Relaxed structures: Al4AsPSb2

In Al4AsPSb2, one Sb atom in 8 (site 2 of 2) was replaced by Si or Sn. All runs used one cell of 32 atoms, in which the atoms and the lattice relaxed.

Si substituting for Sb (site 2 of 2) in Al4AsPSb2 (Pm), 1 in 8, relaxed in PBE (VASP):
32
Lattice="-8.2097 0.0019 -5.9189 8.2097 0.0019 -5.9189 0 -8.3724 -5.9163" pbc="T T T"
Sb -2.011 -7.273 -13.323
Sb 2.011 -7.273 -13.323
Al 0 -3.276 -12.019
Al -4.103 -7.188 -11.683
Al 4.103 -7.188 -11.683
Al 0 -7.352 -11.536
As -4.104 -5.096 -10.365
As 0 -5.144 -10.374
As 4.104 -5.096 -10.365
Sb 0 -1.134 -10.389
Al -6.171 -5.06 -8.944
Al -2.04 -5.054 -8.937
Al 2.04 -5.054 -8.937
Al 6.171 -5.06 -8.944
Al -2.071 -1.24 -8.708
Al 2.071 -1.24 -8.708
Sb -2.047 -7.303 -7.456
Sb 2.047 -7.303 -7.456
P -6.168 -3.208 -7.421
P -2.039 -3.22 -7.384
P 2.039 -3.22 -7.384
P 6.168 -3.208 -7.421
Al -4.11 -3.23 -6.108
Al 4.11 -3.23 -6.108
Al 0 -3.097 -5.997
Al 0 -7.169 -5.76
As 0 -5.076 -4.459
Sb -4.061 -1.125 -4.452
Si 0 -1.146 -4.488
Sb 4.061 -1.125 -4.452
Al -1.871 -1.258 -2.903
Al 1.871 -1.258 -2.903

Sn substituting for Sb (site 2 of 2) in Al4AsPSb2 (Pm), 1 in 8, spin-polarized, relaxed in PBE (VASP):
32
Lattice="-8.2417 0.0026 -5.9612 8.2417 0.0026 -5.9612 0 -8.4221 -5.9575" pbc="T T T"
Sb -2.051 -7.302 -13.452
Sb 2.051 -7.302 -13.452
Al 0 -3.266 -12.086
Al -4.103 -7.23 -11.767
Al 4.103 -7.23 -11.767
Al 0 -7.222 -11.745
Sb 0 -1.128 -10.457
As -4.125 -5.138 -10.442
As 0 -5.119 -10.434
As 4.125 -5.138 -10.442
Al -6.186 -5.086 -9.019
Al -2.067 -5.1 -9.018
Al 2.067 -5.1 -9.018
Al 6.186 -5.086 -9.019
Al -2.08 -1.25 -8.781
Al 2.08 -1.25 -8.781
Sb -2.063 -7.32 -7.464
Sb 2.063 -7.32 -7.464
P -2.07 -3.261 -7.476
P 2.07 -3.261 -7.476
P -6.177 -3.262 -7.436
P 6.177 -3.262 -7.436
Al -4.11 -3.273 -6.134
Al 4.11 -3.273 -6.134
Al 0 -3.24 -6.147
Al 0 -7.217 -5.791
Sn 0 -1.122 -4.563
As 0 -5.122 -4.488
Sb -4.065 -1.138 -4.488
Sb 4.065 -1.138 -4.488
Al -1.984 -1.263 -2.783
Al 1.984 -1.263 -2.783
